Computed properties of Pd5AgAu2 (Cmmm)

Pd5AgAu2 was built from Pd5Ag3 (Cmmm) by replacing 66.7% of the Ag by Au in an ordered pattern.

How was it computed?
Structure relaxed by r2SCAN in our DFT code. Also run on that structure: OFR2 (VASP). Relaxed separately: PBEsol (our DFT code) and the machine-learned potential PET-MAD-S 1.6.

Computing times, on virtual CPUs of a shared Intel Xeon server
Method | k-points | One run
r2SCAN (our DFT code) | 7×7×10 | 2.6 min on 1 CPU
PBEsol (our DFT code) | 7×7×10 | 97 s on 1 CPU
OFR2 (VASP) | 7×7×10 | not given
r2SCAN+rVV10 (our DFT code) | 7×7×10 | 93 s on 2 CPUs
PET-MAD-S 1.6 | n/a | under 1 s on 1 CPU
One run is the wall time to compute the 8-atom cell from scratch, at fixed geometry with those k-points, plus any analysis of its bands, orbitals and charges, which differs between methods.

OFR2 is an orbital-free form of r2SCAN, made for metals, which takes the density's Laplacian in place of the kinetic energy density. The density of states is a broadened average over interpolated bands, and can be 20% or more from the value at the Fermi level itself.

Where are the atoms?
data_Pd5AgAu2
_symmetry_space_group_name_H-M 'Cmmm'
_symmetry_Int_Tables_number 65
_cell_length_a 7.916
_cell_length_b 8.075
_cell_length_c 3.957
_cell_angle_alpha 90
_cell_angle_beta 90
_cell_angle_gamma 90
loop_
_atom_site_label
_atom_site_fract_x
_atom_site_fract_y
_atom_site_fract_z
Pd1 0 0 0
Pd2 0.25 0.25 0
Pd3 0 0.2481 0.5
Ag1 0 0.5 0
Au1 0.2478 0 0.5

What does the calculation predict?
Property | r2SCAN | PBEsol | PET-MAD-S 1.6 | OFR2
Formation energy (eV/atom) | −0.083 | −0.059 | −0.055 | n/a
Volume per atom (Å³) | 15.81 | 15.37 | 15.90 | n/a
Bulk modulus (GPa) | 165 | 185 | 145 | n/a
Density of states within 0.4 eV of E_F (states/eV per atom) | 1.06 | 1.16 | n/a | 1.16
Shear modulus (GPa) | 46 | 52 | 40 | n/a
Debye temperature from elasticity (K) | 246 | 261 | 229 | n/a

It has no band gap in r2SCAN, and the states at the Fermi level are mainly Pd d.

What is known of its stability?
At 0 K, PBEsol finds no imaginary vibration at the zone centre. Its r2SCAN energy of mixing from Pd5Ag3 and Pd5Au3 in the Cmmm structure is −12 meV/atom.